Relaxed structures: ZrNbFe2P2

In ZrNbFe2P2, a fraction x of the P atoms was replaced by As. Every composition used one cell of 12 atoms with 4 of these sites, and the atoms and the lattice relaxed.

Zr2Nb2Fe4AsP3 (Pm), relaxed in PBEsol:
{"group": "Pm", "cell": {"a": 6.214, "b": 3.665, "c": 6.987, "beta": 90.3}, "sites": [["As", "1b", 0.7821, 0.5, 0.6159], ["Fe", "1a", 0.3548, 0, 0.0629], ["Fe", "1a", 0.8624, 0, 0.4294], ["Fe", "1b", 0.1547, 0.5, 0.5611], ["Fe", "1b", 0.6384, 0.5, 0.9468], ["Nb", "1a", 0.9859, 0, 0.8239], ["Nb", "1b", 0.5148, 0.5, 0.3155], ["P", "1a", 0.2243, 0, 0.3809], ["P", "1a", 0.715, 0, 0.1126], ["P", "1b", 0.2768, 0.5, 0.8861], ["Zr", "1a", 0.476, 0, 0.6838], ["Zr", "1b", 0.0148, 0.5, 0.181]]}

ZrNbFe2AsP (Pmn21), relaxed in PBEsol:
{"group": "Pmn2_1", "cell": {"a": 3.703, "b": 6.263, "c": 7.018}, "sites": [["As", "2a", 0, 0.0311, 0.1155], ["Fe", "2a", 0, 0.4042, 0.0613], ["Fe", "2a", 0, 0.8815, 0.4381], ["Nb", "2a", 0, 0.7597, 0.819], ["P", "2a", 0, 0.5257, 0.383], ["Zr", "2a", 0, 0.2728, 0.6831]]}

Zr2Nb2Fe4As3P (Pm), relaxed in PBEsol:
{"group": "Pm", "cell": {"a": 6.295, "b": 3.741, "c": 7.061, "beta": 90.16}, "sites": [["As", "1a", 0.2725, 0, 0.1182], ["As", "1a", 0.7809, 0, 0.3877], ["As", "1b", 0.7196, 0.5, 0.8824], ["Fe", "1a", 0.1517, 0, 0.4467], ["Fe", "1a", 0.6422, 0, 0.0613], ["Fe", "1b", 0.3514, 0.5, 0.9279], ["Fe", "1b", 0.8682, 0.5, 0.5618], ["Nb", "1a", 0.5081, 0, 0.6812], ["Nb", "1b", 0.981, 0.5, 0.1837], ["P", "1b", 0.224, 0.5, 0.6165], ["Zr", "1a", 0.0193, 0, 0.8125], ["Zr", "1b", 0.4809, 0.5, 0.3201]]}

ZrNbFe2As2 (Pmn21), relaxed in PBEsol:
{"group": "Pmn2_1", "cell": {"a": 3.784, "b": 6.332, "c": 7.09}, "sites": [["As", "2a", 0, 0.0299, 0.1145], ["As", "2a", 0, 0.5221, 0.3826], ["Fe", "2a", 0, 0.3946, 0.0626], ["Fe", "2a", 0, 0.892, 0.4391], ["Nb", "2a", 0, 0.7672, 0.816], ["Zr", "2a", 0, 0.2652, 0.6851]]}
